Relaxed structures from a DFT study of interstitial F in CdSe (P63mc)

They can include metastable forms and reference structures, such as a clean host or a free molecule. Learned potentials proposed many of the starting structures, and made any amorphous part.

A periodic cell (Cd24FSe24, charge -1), relaxed in r2SCAN+rVV10:
49
Lattice="8.6326 0 -7.0431 -4.3163 7.476 -7.0431 4.3163 7.476 7.0431" pbc="T T T"
Cd 4.348 5.285 -10.51
Cd 2.434 8.599 -10.518
Cd 6.259 8.596 -10.496
F 4.323 7.487 -9.713
Se 4.292 4.886 -7.874
Se 2.054 8.744 -7.878
Se 6.53 8.752 -7.857
Cd 2.181 6.243 -7.073
Cd 6.398 6.237 -7.073
Cd 4.285 9.879 -7.076
Cd -0.09 9.957 -6.969
Cd 8.657 9.998 -6.963
Se 8.666 2.621 -4.525
Se -2.028 6.195 -4.521
Se 6.404 13.662 -4.527
Se 2.24 6.249 -4.413
Se 6.482 6.289 -4.412
Se 4.307 9.942 -4.414
Se 4.472 2.428 -4.35
Se -0.118 9.916 -4.343
Se 8.67 10.136 -4.337
Cd 2.249 1.262 -3.582
Cd 4.372 4.938 -3.55
Cd 0.093 4.991 -3.577
Cd 8.654 5.057 -3.577
Cd 2.112 8.754 -3.552
Cd 6.542 8.792 -3.558
Cd 4.308 12.436 -3.577
Se 2.122 1.238 -0.938
Se 8.588 4.919 -0.934
Se -0.046 5.01 -0.933
Se 4.276 4.953 -0.892
Se 2.137 8.728 -0.891
Se 6.471 8.69 -0.898
Se 10.765 8.691 -0.931
Se -0.002 12.448 -0.932
Se 4.344 12.445 -0.932
Cd -0.038 2.5 -0.1
Cd 10.75 6.18 -0.105
Cd 2.167 13.688 -0.096
Cd 2.123 6.222 -0.038
Cd 6.45 6.189 -0.04
Cd 4.312 9.953 -0.041
Cd 8.624 9.893 0.068
Se 6.467 6.228 2.608
Se 2.19 6.292 2.61
Se 4.381 9.967 2.606
Cd 4.319 4.954 3.466
Cd 2.169 8.792 3.47

A periodic cell (Cd24FSe24, charge +1), relaxed in r2SCAN+rVV10:
49
Lattice="8.6326 0 -7.0431 -4.3163 7.476 -7.0431 4.3163 7.476 7.0431" pbc="T T T"
F 5.493 9.945 -11.317
Cd 4.335 4.974 -10.508
Cd 2.022 8.485 -10.405
Se 4.279 4.967 -7.884
Se 6.44 8.728 -7.896
Se 2.085 8.668 -7.829
Cd 8.457 2.494 -7.272
Cd 4.25 9.96 -7.088
Cd 6.434 13.665 -7.061
Cd 2.113 6.162 -6.981
Cd 6.428 6.227 -7.038
Cd 8.612 9.961 -7.022
Se 7.999 2.789 -4.565
Se 4.362 10.023 -4.452
Se 4.432 2.526 -4.415
Se -2.165 6.192 -4.438
Se 2.149 6.217 -4.354
Se 6.348 6.381 -4.409
Se 0.17 10.026 -4.393
Se 8.691 9.987 -4.394
Se 6.482 13.614 -4.421
Cd -0.005 4.932 -3.562
Cd 2.238 1.294 -3.483
Cd 4.313 5.001 -3.474
Cd 8.504 5.284 -3.465
Cd 2.296 8.718 -3.514
Cd 6.505 8.85 -3.502
Cd 4.283 12.466 -3.504
Cd -1.591 8.457 -3.352
Se 10.663 8.645 -0.962
Se -0.057 5.015 -0.918
Se 8.569 4.977 -0.875
Se 2.117 8.697 -0.876
Se 6.41 8.71 -0.874
Se -0.033 12.443 -0.862
Se 4.275 12.445 -0.868
Se 2.076 1.281 -0.828
Se 4.299 4.968 -0.847
Cd 4.244 2.492 0.028
Cd 2.125 6.198 -0.031
Cd 6.431 6.237 0.041
Cd 8.562 9.937 -0.024
Cd 4.256 9.951 0.001
Cd 2.122 13.709 -0.044
Se 2.135 6.157 2.612
Se 4.367 9.922 2.644
Se 6.475 6.287 2.68
Cd 2.192 8.664 3.439
Cd 4.324 5.022 3.558

A periodic cell (Cd24FSe24, atomic moments summing to 0.7 μB), relaxed in r2SCAN+rVV10:
49
Lattice="8.6326 0 -7.0431 -4.3163 7.476 -7.0431 4.3163 7.476 7.0431" pbc="T T T"
Cd 4.337 4.99 -10.508
Cd 1.887 8.464 -10.387
Se 6.398 8.713 -8.006
Se 4.295 4.938 -7.873
Se 2.066 8.658 -7.806
Cd 8.565 9.922 -7.087
Cd 4.251 9.954 -7.099
Cd 8.571 2.494 -7.046
Cd 2.126 6.152 -6.982
Cd 6.441 6.238 -7.025
Cd -0.088 9.966 -6.936
Se 7.785 2.729 -4.521
Se 4.403 10.005 -4.452
Se 4.224 2.452 -4.366
Se -2.205 6.317 -4.391
Se 6.443 6.349 -4.39
Se 0.347 9.976 -4.355
Se 8.678 10.011 -4.443
Se 6.453 13.595 -4.415
Se 2.182 6.156 -4.348
Cd 10.767 8.689 -3.551
Cd -1.848 8.786 -3.56
Cd 4.39 4.948 -3.518
Cd -0.056 5.026 -3.527
Cd 8.628 5.052 -3.546
Cd 2.41 8.624 -3.465
Cd 6.54 8.819 -3.497
Cd -0.005 12.432 -3.523
Cd 4.248 12.452 -3.5
Cd 2.056 1.271 -3.443
Se 4.306 4.938 -0.868
Se -0.05 4.986 -0.886
Se 8.585 4.97 -0.907
Se 6.433 8.708 -0.864
Se 10.738 8.679 -0.919
Se -0.048 12.426 -0.878
Se 4.267 12.435 -0.851
Se 2.092 1.235 -0.796
Se 2.131 8.676 -0.84
Cd 2.136 6.163 -0.01
Cd 6.437 6.214 0.019
Cd 10.745 6.209 -0.024
Cd 4.277 9.939 0.025
Cd 8.61 9.905 0.029
Cd 2.097 13.668 0.01
F 1.578 2.931 2.359
Se 2.172 6.212 2.632
Se 6.452 6.278 2.667
Se 4.262 10.002 2.666

A periodic cell (Cd24FSe24, charge +1), relaxed in r2SCAN+rVV10:
49
Lattice="8.6326 0 -7.0431 -4.3163 7.476 -7.0431 4.3163 7.476 7.0431" pbc="T T T"
Cd 6.477 8.739 -10.558
Cd 4.318 5.019 -10.537
Se 4.278 4.989 -7.899
Se 2.111 8.7 -7.921
Se 6.459 8.729 -7.917
Cd 4.271 9.953 -7.123
Cd 8.544 2.531 -6.991
Cd -2.177 6.247 -6.981
Cd 2.126 6.226 -7.018
Cd 6.431 6.24 -7.039
Cd 0.023 9.975 -6.986
Se 4.301 2.456 -4.45
Se 4.278 10.001 -4.48
Se 8.614 2.489 -4.366
Se 6.476 6.245 -4.379
Se -2.162 6.252 -4.36
Se 2.142 6.261 -4.387
Se 0.019 9.977 -4.362
Se 8.668 10.031 -4.438
Se 6.49 13.743 -4.408
Cd 6.483 8.806 -3.686
Cd 4.288 4.955 -3.623
Cd 8.686 4.996 -3.608
Cd 6.455 1.271 -3.503
Cd -0.004 5.005 -3.517
Cd 2.187 8.742 -3.497
Cd 10.79 8.767 -3.52
Cd 4.514 12.368 -3.429
Cd 2.168 1.517 -3.284
Se 4.229 4.935 -0.952
Se 6.44 8.82 -1.03
Se -0.054 4.987 -0.877
Se 8.69 4.964 -0.949
Se 2.143 8.738 -0.874
Se 10.766 8.727 -0.889
Se -0.006 12.488 -0.856
Cd 6.447 6.241 -0.8
Se 4.276 12.446 -0.814
Se 2.124 1.302 -0.693
Cd 2.113 6.239 -0.07
Cd 8.601 9.95 -0.052
Cd 10.773 6.259 0.002
Cd 4.301 9.928 0.029
Cd -0.017 9.978 -0.029
F 6.609 6.732 1.5
Se 2.167 6.303 2.573
Se 4.336 9.979 2.66
Se 6.492 6.277 3.289
Cd 4.139 4.936 3.562

A periodic cell (Cd24FSe24, charge +1), relaxed in r2SCAN+rVV10:
49
Lattice="8.6326 0 -7.0431 -4.3163 7.476 -7.0431 4.3163 7.476 7.0431" pbc="T T T"
Cd 2.142 8.729 -10.496
Cd 4.276 5.15 -10.448
Se 2.097 8.735 -7.872
Se 6.443 8.786 -7.923
Se 4.341 5.07 -7.807
Cd 6.6 6.276 -7.212
Cd 8.575 2.466 -7.064
Cd 2.094 6.229 -7.057
Cd 8.584 10.065 -7.068
Cd 4.278 2.548 -7.034
Cd 6.447 13.742 -6.961
Cd 4.259 9.887 -6.94
Se 7.218 6.5 -4.518
Se 8.631 2.392 -4.415
Se 4.321 2.499 -4.391
Se -2.219 6.279 -4.435
Se 2.015 6.306 -4.42
F 5.319 6.276 -4.36
Se -0.002 10.067 -4.372
Se 8.746 10.206 -4.43
Se 4.355 9.925 -4.318
Se 6.388 13.731 -4.331
Cd -0.105 4.964 -3.632
Cd -2.092 8.731 -3.528
Cd 2.137 8.774 -3.479
Cd 10.791 8.833 -3.491
Cd 6.658 8.986 -3.476
Cd 4.214 12.451 -3.536
Cd 3.83 4.81 -3.345
Cd 8.76 4.676 -3.24
Se 0.026 4.909 -0.987
Se 2.123 1.256 -0.875
Se 2.078 8.739 -0.853
Se 10.716 8.73 -0.858
Se 6.452 8.766 -0.877
Se -0.088 12.536 -0.939
Se 4.261 12.46 -0.889
Se 4.278 5.004 -0.801
Se 8.599 4.944 -0.69
Cd 4.253 2.486 0.042
Cd 2.08 6.239 -0.027
Cd 6.444 6.292 -0.005
Cd 4.249 9.968 -0.032
Cd 2.099 13.706 -0.039
Se 6.368 6.239 2.631
Se 1.86 6.353 2.622
Se 4.341 9.942 2.609
Cd 4.13 5.102 3.466
Cd 6.486 8.706 3.532

A periodic cell (Cd48FSe48, charge -1), relaxed in r2SCAN+rVV10:
97
Lattice="0 0 14.0861 12.9489 7.476 0 0 14.9521 0" pbc="T T T"
Cd 2.147 6.23 0.04
Cd 6.458 6.217 0.04
Cd 4.318 9.958 0.042
Cd 6.474 13.693 0.041
Cd 10.786 13.707 0.042
Cd 8.616 17.433 0.04
Cd 8.648 9.948 0.096
Cd 4.283 17.422 0.101
Cd 12.942 17.463 0.101
Se 0.023 2.637 2.563
Se 2.296 13.655 2.563
Se 10.692 21.121 2.561
Se 4.199 2.426 2.734
Se 6.444 6.221 2.681
Se 2.182 6.289 2.68
Se 4.376 9.945 2.683
Se 8.787 9.9 2.726
Se 0.022 10.135 2.73
Se 6.538 13.697 2.681
Se 10.801 13.768 2.683
Se 8.61 17.419 2.681
Cd 4.296 4.935 3.532
Cd 6.572 8.731 3.531
Cd 2.145 8.796 3.532
Cd 8.691 12.408 3.528
Cd 6.419 16.206 3.531
Cd 10.847 16.277 3.532
Cd 8.594 19.912 3.548
Cd 1.928 1.115 3.614
Cd 0.017 5.06 3.551
Cd 11.065 8.585 3.601
Cd 4.392 12.437 3.551
Cd 0.023 12.764 3.602
F 0.009 0.008 4.407
Se 4.328 4.994 6.189
Se 2.149 8.689 6.187
Se 6.441 8.725 6.186
Se 10.703 8.753 6.241
Se 12.939 12.422 6.2
Se 4.282 12.465 6.201
Se 8.603 12.465 6.184
Se 6.49 16.198 6.188
Se 10.78 16.166 6.187
Se 12.936 19.845 6.241
Se 8.646 19.939 6.201
Se 2.229 16.236 6.256
Cd 12.934 9.888 7.029
Cd 2.089 13.729 7.034
Cd 10.833 21.204 7.035
Cd 2.147 6.197 7.064
Cd 6.484 6.236 7.063
Cd 4.283 9.967 7.063
Cd 8.564 9.992 7.093
Cd 6.444 13.708 7.062
Cd 10.777 13.673 7.061
Cd 8.644 17.442 7.064
Cd 12.938 17.373 7.093
Cd 4.37 17.473 7.097
Se 0.011 2.505 9.691
Se 4.35 2.512 9.74
Se 2.183 6.239 9.715
Se 6.48 6.246 9.715
Se 0.014 9.951 9.737
Se 4.326 9.964 9.714
Se 8.623 9.988 9.736
Se 2.176 13.71 9.696
Se 6.494 13.723 9.713
Se 10.79 13.717 9.714
Se 8.649 17.439 9.716
Se 10.8 21.186 9.698
Cd 2.175 1.258 10.553
Cd 0.012 4.998 10.561
Cd 4.334 4.997 10.619
Cd 8.641 4.988 10.562
Cd 2.174 8.726 10.618
Cd 6.484 8.73 10.617
Cd 10.8 8.733 10.553
Cd 0.016 12.463 10.556
Cd 4.337 12.465 10.563
Cd 8.643 12.473 10.616
Cd 6.494 16.207 10.618
Cd 10.804 16.202 10.618
Se 10.776 8.719 13.194
Se 4.347 12.434 13.203
Se 12.942 12.492 13.201
Se 2.158 16.195 13.194
Se 8.589 19.909 13.203
Se 12.944 19.92 13.196
Se 4.299 4.96 13.262
Se 2.144 8.731 13.262
Se 6.486 8.715 13.26
Se 8.637 12.44 13.259
Se 6.448 16.191 13.262
Se 10.794 16.208 13.261
Cd 12.94 9.978 14.031
Cd 2.169 13.689 14.032
Cd 10.765 21.162 14.029

A periodic cell (Cd48FSe48, charge +1), relaxed in r2SCAN+rVV10:
97
Lattice="0 0 14.0861 12.9489 7.476 0 0 14.9521 0" pbc="T T T"
Cd 6.453 6.234 0.011
Se 12.344 10.246 2.484
Se 2.142 6.162 2.619
Se 4.383 9.936 2.608
Se 0.088 9.957 2.633
Se 8.804 10.007 2.587
Se 2.142 13.665 2.611
Se 6.438 13.681 2.642
Se 10.669 13.85 2.589
Se 4.489 17.466 2.626
Se 8.672 17.464 2.606
Se 10.8 21.075 2.608
F 1.211 2.476 2.719
Se 6.457 6.263 2.651
Cd 8.583 4.972 3.512
Cd 2.24 8.665 3.481
Cd 6.59 8.768 3.466
Cd 4.29 12.4 3.511
Cd 8.608 12.489 3.524
Cd 6.606 16.158 3.54
Cd 10.839 16.313 3.538
Cd 4.317 4.981 3.567
Cd 0.013 12.416 3.577
Cd 12.813 12.75 3.562
Cd 10.665 8.461 3.695
Cd 2.713 15.932 3.709
Se 2.169 8.713 6.125
Se 6.479 8.727 6.11
Se 4.309 4.971 6.196
Se 8.606 4.97 6.152
Se 0.006 12.46 6.2
Se 4.292 12.463 6.155
Se 8.625 12.452 6.153
Se 12.936 12.473 6.161
Se 2.171 16.183 6.227
Se 6.464 16.183 6.175
Se 10.785 16.214 6.17
Se 10.771 8.679 6.272
Cd 2.16 6.245 7.043
Cd 6.468 6.248 7.028
Cd 0.018 9.949 7.028
Cd 4.32 9.963 7.008
Cd 12.941 9.981 7.025
Cd 6.462 13.687 7.033
Cd 10.766 13.719 7.031
Cd 8.587 9.977 7.057
Cd 2.159 13.684 7.121
Cd 4.336 17.445 7.107
Cd 8.615 17.439 7.056
Cd 10.763 21.103 7.091
Se 4.303 2.49 9.74
Se 2.161 6.233 9.679
Se 6.466 6.249 9.67
Se 0.016 9.966 9.669
Se 4.311 9.97 9.656
Se 8.596 9.99 9.687
Se 12.944 9.982 9.675
Se 2.15 13.73 9.75
Se 6.456 13.708 9.671
Se 10.763 13.726 9.666
Se 8.613 17.454 9.692
Se 10.78 21.145 9.717
Cd 2.167 8.723 10.548
Cd 10.763 8.715 10.455
Cd 4.317 12.448 10.549
Cd 12.927 12.494 10.509
Cd 10.793 16.223 10.521
Cd 2.135 1.271 10.624
Cd 4.323 4.998 10.557
Cd 8.595 4.989 10.576
Cd 6.453 8.728 10.567
Cd 0.004 12.44 10.572
Cd 8.613 12.482 10.552
Cd 6.473 16.188 10.563
Se 10.695 8.662 13.107
Se 4.309 4.986 13.203
Se 8.588 4.975 13.213
Se 2.138 8.717 13.193
Se 6.435 8.72 13.207
Se 4.298 12.476 13.194
Se 8.617 12.462 13.194
Se 12.918 12.525 13.158
Se 6.441 16.177 13.204
Se 10.775 16.237 13.165
Se 12.941 19.929 13.213
Se 2.079 1.299 13.285
Cd 12.784 10.015 13.842
Cd 4.278 9.985 14.05
Cd 8.596 9.965 14.016
Cd 2.141 13.723 14.038
Cd 10.756 13.756 14.03
Cd 8.598 17.427 14.05
Cd 10.767 21.151 14.039
Cd 4.301 2.499 14.068
Cd 2.157 6.228 14.056
Cd 6.462 13.692 14.084
Cd 12.934 17.437 14.077

A periodic cell (Cd48FSe48, atomic moments summing to 0.7 μB), relaxed in r2SCAN+rVV10:
97
Lattice="0 0 14.0861 12.9489 7.476 0 0 14.9521 0" pbc="T T T"
Cd 0.001 2.527 0.017
Cd 2.158 6.2 0.009
Cd 6.448 6.223 0.03
Cd 2.149 13.707 0.002
Cd 10.797 13.71 0.041
Cd 4.304 2.49 0.06
F 1.656 2.972 2.278
Se 12.167 10.125 2.542
Se 0.076 10.018 2.646
Se 4.291 10.024 2.644
Se 6.489 13.64 2.645
Se 8.724 17.429 2.621
Se 10.745 21.061 2.62
Se 2.175 6.243 2.651
Se 6.45 6.273 2.672
Se 8.607 9.945 2.652
Se 2.128 13.798 2.651
Se 10.794 13.796 2.674
Se 4.674 17.441 2.661
Cd 4.303 4.945 3.501
Cd 0.021 4.986 3.464
Cd 2.184 8.716 3.542
Cd 6.411 8.763 3.545
Cd 8.689 12.448 3.503
Cd 4.272 12.513 3.538
Cd 2.466 16.274 3.457
Cd 8.549 19.885 3.525
Cd 0.008 12.494 3.561
Cd 6.707 16.076 3.595
Cd 10.886 16.275 3.557
Cd 10.527 8.443 3.723
Se 2.128 1.267 6.075
Se 0.002 4.982 6.12
Se 4.307 4.969 6.154
Se 2.151 8.706 6.185
Se 6.441 8.716 6.188
Se 8.632 12.441 6.153
Se 0.001 12.456 6.197
Se 4.3 12.467 6.184
Se 6.479 16.162 6.219
Se 10.79 16.207 6.197
Se 8.599 19.914 6.172
Se 10.741 8.672 6.301
Cd 4.289 2.476 7.014
Cd 2.154 6.206 7.044
Cd 12.936 9.983 7.005
Cd 2.152 13.747 7.038
Cd 10.792 13.693 7.014
Cd 6.45 6.217 7.059
Cd 0.006 9.958 7.072
Cd 4.289 9.973 7.069
Cd 8.575 9.977 7.083
Cd 6.482 13.666 7.075
Cd 8.622 17.434 7.084
Cd 10.764 21.102 7.103
Se 2.165 6.211 9.687
Se 6.466 6.231 9.702
Se 0.017 9.963 9.712
Se 4.308 9.973 9.713
Se 8.607 9.976 9.72
Se 12.947 9.959 9.655
Se 2.156 13.734 9.687
Se 6.484 13.675 9.714
Se 10.789 13.696 9.664
Se 4.307 17.422 9.666
Se 8.635 17.437 9.721
Se 10.787 21.136 9.734
Cd 10.779 8.706 10.507
Cd 12.943 12.452 10.546
Cd 2.147 1.266 10.604
Cd 4.32 4.954 10.565
Cd 8.606 4.974 10.603
Cd 2.166 8.696 10.58
Cd 6.458 8.718 10.598
Cd 0.028 12.455 10.59
Cd 4.301 12.47 10.578
Cd 8.655 12.462 10.612
Cd 6.467 16.18 10.55
Cd 10.806 16.181 10.559
Se 10.806 8.709 13.148
Se 4.313 4.962 13.211
Se 8.604 4.971 13.24
Se 2.157 8.701 13.222
Se 6.468 8.718 13.238
Se 8.651 12.436 13.25
Se 4.31 12.466 13.223
Se 12.941 12.479 13.191
Se 6.451 16.181 13.192
Se 10.789 16.187 13.202
Se 12.944 19.927 13.232
Se 2.142 1.262 13.25
Cd 10.771 6.244 14.047
Cd 8.669 9.92 14.081
Cd 4.303 9.969 14.081
Cd 6.487 13.701 14.082
Cd 8.613 17.41 14.06
Cd 12.943 17.426 14.085

A periodic cell (Cd48FSe48, charge +1), relaxed in r2SCAN+rVV10:
97
Lattice="0 0 14.0861 12.9489 7.476 0 0 14.9521 0" pbc="T T T"
F 6.601 6.714 1.513
Se 0.011 2.485 2.623
Se 10.809 6.244 2.623
Se 2.135 6.251 2.618
Se 4.339 9.924 2.639
Se 8.62 9.934 2.632
Se 2.164 13.685 2.617
Se 6.481 13.678 2.628
Se 10.797 13.686 2.609
Se 4.33 17.39 2.612
Se 8.632 17.406 2.615
Se 12.945 17.44 2.635
Se 6.493 6.242 3.28
Cd 2.149 8.739 3.53
Cd 10.801 8.735 3.518
Cd 4.314 12.435 3.48
Cd 8.647 12.442 3.481
Cd 12.941 12.447 3.501
Cd 0.013 12.455 3.511
Cd 2.152 16.166 3.498
Cd 6.486 16.153 3.533
Cd 10.8 16.164 3.494
Cd 4.126 4.861 3.565
Cd 8.844 19.807 3.623
Cd 6.484 8.966 3.785
Se 2.156 1.245 6.136
Se 12.945 12.448 6.139
Se 4.306 12.472 6.123
Se 8.633 12.478 6.124
Se 10.791 16.195 6.131
Se 4.349 4.99 6.196
Se 2.145 8.717 6.16
Se 10.786 8.715 6.151
Se 0.005 12.452 6.152
Se 6.473 16.175 6.162
Se 8.629 19.933 6.247
Se 6.475 8.781 6.377
Cd 2.143 6.224 7.016
Cd 12.948 9.958 7.015
Cd 2.157 13.711 7.025
Cd 6.466 13.677 7.03
Cd 10.791 13.708 7.003
Cd 4.316 17.419 7.017
Cd 8.633 17.401 7.035
Cd 12.934 17.439 7.034
Cd 10.824 21.189 7.042
Cd 6.482 6.25 7.136
Cd 4.239 10.025 7.067
Cd 8.706 10.035 7.078
Se 10.793 13.703 9.644
Se 0.011 2.494 9.653
Se 2.14 6.245 9.656
Se 4.262 9.999 9.694
Se 8.694 9.999 9.702
Se 2.178 13.704 9.662
Se 6.482 13.679 9.666
Se 4.324 17.415 9.654
Se 8.643 17.407 9.667
Se 12.945 17.45 9.669
Se 10.832 21.201 9.677
Se 6.478 6.217 9.779
Cd 6.476 8.802 10.413
Cd 4.251 4.943 10.511
Cd 0.029 12.46 10.546
Cd 12.938 12.458 10.523
Cd 2.155 16.189 10.526
Cd 6.477 16.172 10.525
Cd 10.809 16.18 10.538
Cd 8.709 19.896 10.497
Cd 2.134 8.72 10.573
Cd 10.826 8.727 10.573
Cd 4.324 12.48 10.585
Cd 8.65 12.486 10.572
Se 6.466 8.812 13.074
Se 4.239 4.929 13.178
Se 2.149 8.73 13.212
Se 10.792 8.722 13.211
Se 4.311 12.45 13.222
Se 8.629 12.434 13.21
Se 12.936 12.443 13.17
Se 2.139 16.177 13.17
Se 6.474 16.162 13.171
Se 10.799 16.173 13.182
Se 8.701 19.881 13.159
Se 12.945 19.92 13.186
Cd 6.47 6.233 13.298
Cd 4.311 17.379 14.046
Cd 8.629 17.388 14.045
Cd 0.007 2.49 14.069
Cd 2.113 6.243 14.055
Cd 8.625 9.94 14.067
Cd 4.316 9.954 14.073
Cd 2.143 13.696 14.061
Cd 6.479 13.68 14.074
Cd 10.788 13.684 14.052
Cd 12.93 17.44 14.08
Cd 10.812 21.191 14.059

A periodic cell (Cd24FSe24, charge +1), relaxed in r2SCAN+rVV10:
49
Lattice="8.6326 0 -7.0431 -4.3163 7.476 -7.0431 4.3163 7.476 7.0431" pbc="T T T"
Cd 4.361 4.973 -10.563
Cd 6.46 8.688 -10.517
Se 4.267 4.965 -7.905
Se 6.441 8.736 -7.892
Se 2.113 8.756 -7.941
Cd 6.458 6.222 -7.145
Cd 2.115 6.267 -7.067
Cd 8.591 2.456 -7.015
Cd 4.276 9.966 -7.043
Cd 8.594 9.984 -7.019
Cd 6.43 13.688 -7.03
Cd -0.032 9.756 -6.834
Se 4.339 2.376 -4.543
Se 6.608 6.261 -4.497
Se 8.662 2.494 -4.387
Se -2.14 6.232 -4.411
Se 2.177 6.252 -4.404
Se 4.347 10 -4.409
Se 8.691 9.952 -4.38
Se 6.532 13.71 -4.391
Cd 4.403 4.939 -4.246
Se 0.035 9.905 -4.232
Cd 0.016 4.979 -3.591
Cd 6.496 8.735 -3.594
Cd 2.197 1.296 -3.469
Cd 6.505 1.256 -3.541
Cd 8.695 4.972 -3.529
Cd 2.264 8.719 -3.477
Cd 0.089 12.422 -3.465
Cd 4.42 12.46 -3.463
F 4.698 4.626 -1.962
Se -0.06 4.912 -0.951
Se 6.409 8.665 -0.951
Se 8.592 4.978 -0.891
Se 10.8 8.677 -0.924
Se 2.138 1.255 -0.842
Se 2.147 8.776 -0.847
Se 4.299 12.444 -0.835
Se -0.039 12.46 -0.846
Se 4.247 4.998 -0.193
Cd 8.6 9.885 -0.16
Cd 1.875 6.343 -0.01
Cd 4.337 9.955 0.032
Cd 2.127 13.691 -0.012
Cd 6.627 6.324 0.181
Se 2.254 6.172 2.606
Se 4.365 9.956 2.652
Se 6.553 6.249 2.789
Cd 2.223 8.68 3.482

A periodic cell (Cd48FSe48, charge +1), relaxed in r2SCAN+rVV10:
97
Lattice="0 0 14.0861 12.9489 7.476 0 0 14.9521 0" pbc="T T T"
Cd 12.926 9.943 0.018
Cd 4.332 9.994 0.02
Cd 8.64 17.437 -0.001
Cd 6.632 6.357 0.184
Cd 4.295 17.237 0.24
Se 2.257 6.184 2.585
Se 0.036 9.942 2.634
Se 8.666 9.968 2.616
Se 2.178 13.678 2.612
Se 6.508 13.677 2.616
Se 10.84 13.702 2.633
Se 8.665 17.441 2.638
Se 10.836 21.175 2.625
Se 0.015 2.485 2.651
Se 4.345 9.972 2.652
Se 6.538 6.25 2.798
Se 4.345 17.376 2.848
Cd 0.057 4.985 3.492
Cd 2.199 8.692 3.485
Cd 10.8 8.709 3.524
Cd 0.032 12.436 3.518
Cd 4.341 12.469 3.526
Cd 8.675 12.451 3.508
Cd 10.821 16.192 3.511
Cd 4.384 4.954 3.62
Cd 6.513 8.788 3.556
Cd 2.114 16.13 3.56
Cd 6.576 16.129 3.565
Cd 8.726 19.911 3.56
Se 0.003 4.976 6.138
Se 2.166 8.723 6.13
Se 10.775 8.705 6.166
Se 6.476 8.766 6.184
Se 0.005 12.447 6.163
Se 8.637 12.447 6.153
Se 4.316 12.471 6.169
Se 2.107 16.154 6.187
Se 6.528 16.163 6.194
Se 10.804 16.189 6.154
Se 8.671 19.91 6.19
Se 4.308 4.987 6.26
Cd 4.312 17.36 6.922
Cd 2.104 6.266 7.032
Cd 6.533 6.265 6.96
Cd 0.008 9.957 7.019
Cd 4.301 9.982 7.026
Cd 12.919 9.968 7.027
Cd 10.791 13.699 7.009
Cd 8.649 9.973 7.067
Cd 2.152 13.671 7.081
Cd 6.485 13.671 7.07
Cd 8.667 17.427 7.074
Cd 10.814 21.177 7.063
Se 6.556 6.285 9.616
Se 4.317 17.356 9.583
Se 0.001 2.483 9.667
Se 2.119 6.273 9.69
Se 0.008 9.97 9.66
Se 4.334 9.987 9.665
Se 8.651 9.978 9.703
Se 2.169 13.703 9.716
Se 6.486 13.712 9.709
Se 10.801 13.722 9.652
Se 8.654 17.442 9.712
Se 10.803 21.179 9.7
Cd 4.345 4.975 9.839
Cd 2.18 8.78 10.531
Cd 6.478 8.752 10.538
Cd 0.011 12.449 10.548
Cd 12.922 12.438 10.51
Cd 8.656 12.475 10.546
Cd 2.153 1.254 10.555
Cd 10.8 8.717 10.563
Cd 4.332 12.462 10.567
Cd 6.488 16.212 10.553
Cd 10.822 16.195 10.558
Cd 8.648 19.93 10.558
F 4.731 4.622 12.128
Se 2.158 1.269 13.206
Se 8.586 4.98 13.205
Se 6.453 8.726 13.186
Se 10.772 8.721 13.205
Se 2.158 8.801 13.172
Se 12.877 12.424 13.158
Se 4.306 12.469 13.205
Se 8.61 12.476 13.186
Se 6.448 16.247 13.206
Se 10.791 16.199 13.198
Se 12.922 19.944 13.188
Se 4.262 5.013 13.869
Cd 1.897 6.376 14.035
Cd 10.764 6.221 14.065
Cd 8.616 9.988 14.055
Cd 2.132 13.702 14.053
Cd 6.462 13.732 14.054
Cd 10.752 13.713 14.079
Cd 12.924 17.473 14.083
